Relaxed structures: Ba2SrLa3Ca6

Biaxial strain was applied to Ba2SrLa3Ca6 in the (110) plane. Positive strain is tensile. Indices refer to the conventional cell of the ordered crystal (I4mm). On the tetragonal axes of the simpler crystal in which La and Sr aren't told apart, (110) is of the type {100}. The atoms and the rest of the lattice relaxed, so that the only stress is the imposed one.

Ba2SrLa3Ca6 (I4mm), relaxed in vdW-DF3-opt1 (Quantum ESPRESSO):
{"group": "I4mm", "cell": {"a": 6.071, "c": 27.24}, "sites": [["Ba", "2a", 0, 0, 0.0029], ["Ba", "2a", 0, 0, 0.5021], ["Ca", "4b", 0, 0.5, 0.0958], ["Ca", "4b", 0, 0.5, 0.2475], ["Ca", "4b", 0, 0.5, 0.4067], ["La", "2a", 0, 0, 0.1737], ["La", "2a", 0, 0, 0.3236], ["La", "2a", 0, 0, 0.6723], ["Sr", "2a", 0, 0, 0.8254]]}

Ba2SrLa3Ca6 (I4mm), relaxed in r2SCAN+SOC (our DFT code):
{"group": "I4mm", "cell": {"a": 6.204, "c": 28.713}, "sites": [["Ba", "2a", 0, 0, 0.0038], ["Ba", "2a", 0, 0, 0.5029], ["Ca", "4b", 0, 0.5, 0.0985], ["Ca", "4b", 0, 0.5, 0.2462], ["Ca", "4b", 0, 0.5, 0.4052], ["La", "2a", 0, 0, 0.1751], ["La", "2a", 0, 0, 0.3207], ["La", "2a", 0, 0, 0.6741], ["Sr", "2a", 0, 0, 0.8234]]}

Ba2SrLa3Ca6 (I4mm), relaxed in HSE06 (our DFT code):
{"group": "I4mm", "cell": {"a": 6.194, "c": 29.421}, "sites": [["Ba", "2a", 0, 0, 0.0038], ["Ba", "2a", 0, 0, 0.5034], ["Ca", "4b", 0, 0.5, 0.0991], ["Ca", "4b", 0, 0.5, 0.2456], ["Ca", "4b", 0, 0.5, 0.4051], ["La", "2a", 0, 0, 0.1767], ["La", "2a", 0, 0, 0.3187], ["La", "2a", 0, 0, 0.6757], ["Sr", "2a", 0, 0, 0.8221]]}

Ba2SrLa3Ca6 (I4mm), relaxed in HISS (our DFT code):
{"group": "I4mm", "cell": {"a": 6.227, "c": 29.657}, "sites": [["Ba", "2a", 0, 0, 0.0038], ["Ba", "2a", 0, 0, 0.5033], ["Ca", "4b", 0, 0.5, 0.099], ["Ca", "4b", 0, 0.5, 0.2456], ["Ca", "4b", 0, 0.5, 0.4052], ["La", "2a", 0, 0, 0.1768], ["La", "2a", 0, 0, 0.3188], ["La", "2a", 0, 0, 0.6758], ["Sr", "2a", 0, 0, 0.8219]]}

Ba2SrLa3Ca6 (I4mm), -1.5% biaxial strain in the (110) plane, relaxed in r2SCAN (our DFT code):
{"group": "Fmm2", "cell": {"a": 8.642, "b": 8.92, "c": 28.278}, "sites": [["Ba", "4a", 0, 0, 0.0035], ["Ba", "4a", 0, 0, 0.5026], ["Ca", "8b", 0.25, 0.25, 0.0977], ["Ca", "8b", 0.25, 0.25, 0.2467], ["Ca", "8b", 0.25, 0.25, 0.4056], ["La", "4a", 0, 0, 0.1745], ["La", "4a", 0, 0, 0.3217], ["La", "4a", 0, 0, 0.6736], ["Sr", "4a", 0, 0, 0.8241]]}

Ba2SrLa3Ca6 (I4mm), -1.5% biaxial strain in the (110) plane, relaxed in PBEsol (our DFT code):
{"group": "Fmm2", "cell": {"a": 8.477, "b": 8.763, "c": 27.12}, "sites": [["Ba", "4a", 0, 0, 0.0031], ["Ba", "4a", 0, 0, 0.5021], ["Ca", "8b", 0.25, 0.25, 0.0957], ["Ca", "8b", 0.25, 0.25, 0.2474], ["Ca", "8b", 0.25, 0.25, 0.4069], ["La", "4a", 0, 0, 0.1738], ["La", "4a", 0, 0, 0.3233], ["La", "4a", 0, 0, 0.6722], ["Sr", "4a", 0, 0, 0.8254]]}

Ba2SrLa3Ca6 (I4mm), -1.5% biaxial strain in the (110) plane, relaxed in HSE06 (our DFT code):
{"group": "Fmm2", "cell": {"a": 8.626, "b": 8.902, "c": 28.994}, "sites": [["Ba", "4a", 0, 0, 0.0037], ["Ba", "4a", 0, 0, 0.5032], ["Ca", "8b", 0.25, 0.25, 0.0984], ["Ca", "8b", 0.25, 0.25, 0.2458], ["Ca", "8b", 0.25, 0.25, 0.4055], ["La", "4a", 0, 0, 0.1761], ["La", "4a", 0, 0, 0.3195], ["La", "4a", 0, 0, 0.6752], ["Sr", "4a", 0, 0, 0.8227]]}

Ba2SrLa3Ca6 (I4mm), -1.5% biaxial strain in the (110) plane, relaxed in HISS (our DFT code):
{"group": "Fmm2", "cell": {"a": 8.672, "b": 8.95, "c": 29.232}, "sites": [["Ba", "4a", 0, 0, 0.0037], ["Ba", "4a", 0, 0, 0.5031], ["Ca", "8b", 0.25, 0.25, 0.0983], ["Ca", "8b", 0.25, 0.25, 0.2458], ["Ca", "8b", 0.25, 0.25, 0.4057], ["La", "4a", 0, 0, 0.1762], ["La", "4a", 0, 0, 0.3196], ["La", "4a", 0, 0, 0.6753], ["Sr", "4a", 0, 0, 0.8226]]}

Ba2SrLa3Ca6 (I4mm), +1.5% biaxial strain in the (110) plane, relaxed in r2SCAN (our DFT code):
{"group": "Fmm2", "cell": {"a": 8.644, "b": 8.905, "c": 29.14}, "sites": [["Ba", "4a", 0, 0, 0.4967], ["Ba", "4a", 0, 0, 0.996], ["Ca", "8b", 0.25, 0.25, 0.0952], ["Ca", "8b", 0.25, 0.25, 0.2542], ["Ca", "8b", 0.25, 0.25, 0.4007], ["La", "4a", 0, 0, 0.3252], ["La", "4a", 0, 0, 0.6804], ["La", "4a", 0, 0, 0.8243], ["Sr", "4a", 0, 0, 0.1773]]}

Ba2SrLa3Ca6 (I4mm), +1.5% biaxial strain in the (110) plane, relaxed in PBEsol (our DFT code):
{"group": "Fmm2", "cell": {"a": 8.47, "b": 8.735, "c": 27.946}, "sites": [["Ba", "4a", 0, 0, 0.4972], ["Ba", "4a", 0, 0, 0.9965], ["Ca", "8b", 0.25, 0.25, 0.094], ["Ca", "8b", 0.25, 0.25, 0.2532], ["Ca", "8b", 0.25, 0.25, 0.4028], ["La", "4a", 0, 0, 0.3267], ["La", "4a", 0, 0, 0.6784], ["La", "4a", 0, 0, 0.8252], ["Sr", "4a", 0, 0, 0.1759]]}

Ba2SrLa3Ca6 (I4mm), +1.5% biaxial strain in the (110) plane, relaxed in HSE06 (our DFT code):
{"group": "Fmm2", "cell": {"a": 8.631, "b": 8.889, "c": 29.877}, "sites": [["Ba", "4a", 0, 0, 0.4964], ["Ba", "4a", 0, 0, 0.996], ["Ca", "8b", 0.25, 0.25, 0.0955], ["Ca", "8b", 0.25, 0.25, 0.2546], ["Ca", "8b", 0.25, 0.25, 0.4001], ["La", "4a", 0, 0, 0.3237], ["La", "4a", 0, 0, 0.6822], ["La", "4a", 0, 0, 0.8227], ["Sr", "4a", 0, 0, 0.1786]]}

Ba2SrLa3Ca6 (I4mm), +1.5% biaxial strain in the (110) plane, relaxed in HISS (our DFT code):
{"group": "Fmm2", "cell": {"a": 8.675, "b": 8.936, "c": 30.123}, "sites": [["Ba", "4a", 0, 0, 0.4965], ["Ba", "4a", 0, 0, 0.996], ["Ca", "8b", 0.25, 0.25, 0.0954], ["Ca", "8b", 0.25, 0.25, 0.2546], ["Ca", "8b", 0.25, 0.25, 0.4002], ["La", "4a", 0, 0, 0.3235], ["La", "4a", 0, 0, 0.6821], ["La", "4a", 0, 0, 0.8227], ["Sr", "4a", 0, 0, 0.1788]]}

Ba2SrLa3Ca6 (I4mm), +3% biaxial strain in the (110) plane, relaxed in r2SCAN (our DFT code):
{"group": "Fmm2", "cell": {"a": 8.532, "b": 9.037, "c": 29.57}, "sites": [["Ba", "4a", 0, 0, 0.4966], ["Ba", "4a", 0, 0, 0.9959], ["Ca", "8b", 0.25, 0.25, 0.0957], ["Ca", "8b", 0.25, 0.25, 0.2544], ["Ca", "8b", 0.25, 0.25, 0.4], ["La", "4a", 0, 0, 0.3244], ["La", "4a", 0, 0, 0.6815], ["La", "4a", 0, 0, 0.8235], ["Sr", "4a", 0, 0, 0.1779]]}

Ba2SrLa3Ca6 (I4mm), +3% biaxial strain in the (110) plane, relaxed in PBEsol (our DFT code):
{"group": "Fmm2", "cell": {"a": 8.352, "b": 8.864, "c": 28.359}, "sites": [["Ba", "4a", 0, 0, 0.4971], ["Ba", "4a", 0, 0, 0.9966], ["Ca", "8b", 0.25, 0.25, 0.0946], ["Ca", "8b", 0.25, 0.25, 0.2534], ["Ca", "8b", 0.25, 0.25, 0.4021], ["La", "4a", 0, 0, 0.3261], ["La", "4a", 0, 0, 0.6793], ["La", "4a", 0, 0, 0.8244], ["Sr", "4a", 0, 0, 0.1765]]}

Ba2SrLa3Ca6 (I4mm), +3% biaxial strain in the (110) plane, relaxed in vdW-DF3-opt1 (Quantum ESPRESSO):
{"group": "Fmm2", "cell": {"a": 8.326, "b": 8.843, "c": 28.065}, "sites": [["Ba", "4a", 0, 0, 0.4974], ["Ba", "4a", 0, 0, 0.9969], ["Ca", "8b", 0.25, 0.25, 0.0944], ["Ca", "8b", 0.25, 0.25, 0.2529], ["Ca", "8b", 0.25, 0.25, 0.4027], ["La", "4a", 0, 0, 0.3265], ["La", "4a", 0, 0, 0.6782], ["La", "4a", 0, 0, 0.8251], ["Sr", "4a", 0, 0, 0.1758]]}

Ba2SrLa3Ca6 (I4mm), +3% biaxial strain in the (110) plane, relaxed in r2SCAN+SOC (our DFT code):
{"group": "Fmm2", "cell": {"a": 8.534, "b": 9.037, "c": 29.575}, "sites": [["Ba", "4a", 0, 0, 0.4966], ["Ba", "4a", 0, 0, 0.9958], ["Ca", "8b", 0.25, 0.25, 0.0957], ["Ca", "8b", 0.25, 0.25, 0.2544], ["Ca", "8b", 0.25, 0.25, 0.4], ["La", "4a", 0, 0, 0.3246], ["La", "4a", 0, 0, 0.6814], ["La", "4a", 0, 0, 0.8236], ["Sr", "4a", 0, 0, 0.1779]]}

Ba2SrLa3Ca6 (I4mm), +3% biaxial strain in the (110) plane, relaxed in HSE06 (our DFT code):
{"group": "Fmm2", "cell": {"a": 8.528, "b": 9.021, "c": 30.319}, "sites": [["Ba", "4a", 0, 0, 0.4964], ["Ba", "4a", 0, 0, 0.9962], ["Ca", "8b", 0.25, 0.25, 0.0962], ["Ca", "8b", 0.25, 0.25, 0.2547], ["Ca", "8b", 0.25, 0.25, 0.3994], ["La", "4a", 0, 0, 0.3229], ["La", "4a", 0, 0, 0.683], ["La", "4a", 0, 0, 0.8219], ["Sr", "4a", 0, 0, 0.1792]]}

Ba2SrLa3Ca6 (I4mm), +3% biaxial strain in the (110) plane, relaxed in HISS (our DFT code):
{"group": "Fmm2", "cell": {"a": 8.571, "b": 9.068, "c": 30.568}, "sites": [["Ba", "4a", 0, 0, 0.4965], ["Ba", "4a", 0, 0, 0.9962], ["Ca", "8b", 0.25, 0.25, 0.0961], ["Ca", "8b", 0.25, 0.25, 0.2546], ["Ca", "8b", 0.25, 0.25, 0.3995], ["La", "4a", 0, 0, 0.3228], ["La", "4a", 0, 0, 0.683], ["La", "4a", 0, 0, 0.8219], ["Sr", "4a", 0, 0, 0.1793]]}

Ba2SrLa3Ca6 (I4mm), +3% biaxial strain in the (110) plane, relaxed in optB88-vdW (SIESTA) (doubtful: it relaxed to a cell whose proportions differ from the given one's by over 8%):
{"group": "Fmm2", "cell": {"a": 8.427, "b": 8.945, "c": 27.073}, "sites": [["Ba", "4a", 0, 0, 0.498], ["Ba", "4a", 0, 0, 0.9972], ["Ca", "8b", 0.25, 0.25, 0.09], ["Ca", "8b", 0.25, 0.25, 0.2529], ["Ca", "8b", 0.25, 0.25, 0.4071], ["La", "4a", 0, 0, 0.33], ["La", "4a", 0, 0, 0.6738], ["La", "4a", 0, 0, 0.8283], ["Sr", "4a", 0, 0, 0.1727]]}

Ba2SrLa3Ca6 (I4mm), +3% biaxial strain in the (110) plane, other dimensions held, relaxed in r2SCAN (our DFT code):
{"group": "Fmm2", "cell": {"a": 8.773, "b": 9.037, "c": 29.57}, "sites": [["Ba", "4a", 0, 0, 0.4965], ["Ba", "4a", 0, 0, 0.9958], ["Ca", "8b", 0.25, 0.25, 0.0962], ["Ca", "8b", 0.25, 0.25, 0.2545], ["Ca", "8b", 0.25, 0.25, 0.3995], ["La", "4a", 0, 0, 0.3244], ["La", "4a", 0, 0, 0.6816], ["La", "4a", 0, 0, 0.8232], ["Sr", "4a", 0, 0, 0.1782]]}

Ba2SrLa3Ca6 (I4mm), +3% biaxial strain in the (110) plane, other dimensions held, relaxed in PBEsol (our DFT code):
{"group": "Fmm2", "cell": {"a": 8.606, "b": 8.864, "c": 28.359}, "sites": [["Ba", "4a", 0, 0, 0.4969], ["Ba", "4a", 0, 0, 0.9963], ["Ca", "8b", 0.25, 0.25, 0.095], ["Ca", "8b", 0.25, 0.25, 0.2535], ["Ca", "8b", 0.25, 0.25, 0.4015], ["La", "4a", 0, 0, 0.326], ["La", "4a", 0, 0, 0.6797], ["La", "4a", 0, 0, 0.8242], ["Sr", "4a", 0, 0, 0.1769]]}

Ba2SrLa3Ca6 (I4mm), +3% biaxial strain in the (110) plane, other dimensions held, relaxed in HSE06 (our DFT code):
{"group": "Fmm2", "cell": {"a": 8.758, "b": 9.021, "c": 30.319}, "sites": [["Ba", "4a", 0, 0, 0.4962], ["Ba", "4a", 0, 0, 0.9961], ["Ca", "8b", 0.25, 0.25, 0.0967], ["Ca", "8b", 0.25, 0.25, 0.2548], ["Ca", "8b", 0.25, 0.25, 0.3987], ["La", "4a", 0, 0, 0.3228], ["La", "4a", 0, 0, 0.6833], ["La", "4a", 0, 0, 0.8215], ["Sr", "4a", 0, 0, 0.1797]]}

Ba2SrLa3Ca6 (I4mm), +3% biaxial strain in the (110) plane, other dimensions held, relaxed in HISS (our DFT code):
{"group": "Fmm2", "cell": {"a": 8.804, "b": 9.068, "c": 30.568}, "sites": [["Ba", "4a", 0, 0, 0.4963], ["Ba", "4a", 0, 0, 0.9961], ["Ca", "8b", 0.25, 0.25, 0.0966], ["Ca", "8b", 0.25, 0.25, 0.2547], ["Ca", "8b", 0.25, 0.25, 0.3988], ["La", "4a", 0, 0, 0.3227], ["La", "4a", 0, 0, 0.6833], ["La", "4a", 0, 0, 0.8214], ["Sr", "4a", 0, 0, 0.1798]]}
